Relaxed structures: TaNbC

Superlattices of TaNbC and TaVC were built with (0001) interfaces. Each has n planes of Nb and then n of V, and n was varied. Each stands free: its atoms and lattice relaxed, so the two kinds of layer share one in-plane lattice. The two pure crystals are given unstrained, in the same structure.

Ta2NbVC2 (P3m1), 2 + 2 superlattice, relaxed in PBE (GPAW):
{"group": "P3m1", "cell": {"a": 3.083, "c": 19.419}, "sites": [["C", "1b", "1/3", "2/3", 0.01], ["C", "1b", "1/3", "2/3", 0.2518], ["C", "1b", "1/3", "2/3", 0.4931], ["C", "1b", "1/3", "2/3", 0.7514], ["Nb", "1a", 0, 0, 0.5582], ["Nb", "1a", 0, 0, 0.8165], ["Ta", "1c", "2/3", "1/3", 0.1865], ["Ta", "1c", "2/3", "1/3", 0.4282], ["Ta", "1c", "2/3", "1/3", 0.6864], ["Ta", "1c", "2/3", "1/3", 0.9445], ["V", "1a", 0, 0, 0.0659], ["V", "1a", 0, 0, 0.3075]]}
